Relaxed structures: Ta2S

Sheets with different numbers of (001) layers were taken from layered Ta2S, stacked as in the bulk. Each sheet stands free in vacuum, and its atoms and in-plane lattice relaxed.

Ta2S (P4/nmm), relaxed in rVV10:
{"group": "P4/nmm", "origin": 2, "cell": {"a": 3.35, "c": 9.543}, "sites": [["S", "2c", 0.25, 0.25, 0.6314], ["Ta", "2c", 0.25, 0.25, 0.2609], ["Ta", "2c", 0.25, 0.25, 0.9185]]}

A sheet of Ta2S (P4/nmm), 1 layer, relaxed in r2SCAN+D3(BJ):
6
Lattice="3.3032 0 0 0 3.3032 0 0 0 20.035" pbc="T T F"
S 0 1.652 6.548
Ta 1.652 0 7.571
Ta 0 1.652 9.246
Ta 1.652 0 10.789
Ta 0 1.652 12.464
S 1.652 0 13.487

A sheet of Ta2S (P4/nmm), 1 layer, relaxed in rVV10:
6
Lattice="3.3488 0 0 0 3.3488 0 0 0 20.035" pbc="T T F"
S 0 1.674 6.495
Ta 1.674 0 7.553
Ta 0 1.674 9.243
Ta 1.674 0 10.792
Ta 0 1.674 12.482
S 1.674 0 13.54

A sheet of Ta2S (P4/nmm), 2 layers, relaxed in r2SCAN+D3(BJ):
12
Lattice="3.3029 0 0 0 3.3029 0 0 0 29.5783" pbc="T T F"
S 0 1.651 6.71
Ta 1.651 0 7.744
Ta 0 1.651 9.412
Ta 1.651 0 10.959
Ta 0 1.651 12.676
S 1.651 0 13.638
S 0 1.651 15.941
Ta 1.651 0 16.902
Ta 0 1.651 18.619
Ta 1.651 0 20.167
Ta 0 1.651 21.835
S 1.651 0 22.868

A sheet of Ta2S (P4/nmm), 2 layers, relaxed in rVV10:
12
Lattice="3.3492 0 0 0 3.3492 0 0 0 29.5783" pbc="T T F"
S 0 1.675 6.497
Ta 1.675 0 7.562
Ta 0 1.675 9.247
Ta 1.675 0 10.798
Ta 0 1.675 12.516
S 1.675 0 13.537
S 0 1.675 16.041
Ta 1.675 0 17.062
Ta 0 1.675 18.78
Ta 1.675 0 20.332
Ta 0 1.675 22.016
S 1.675 0 23.082
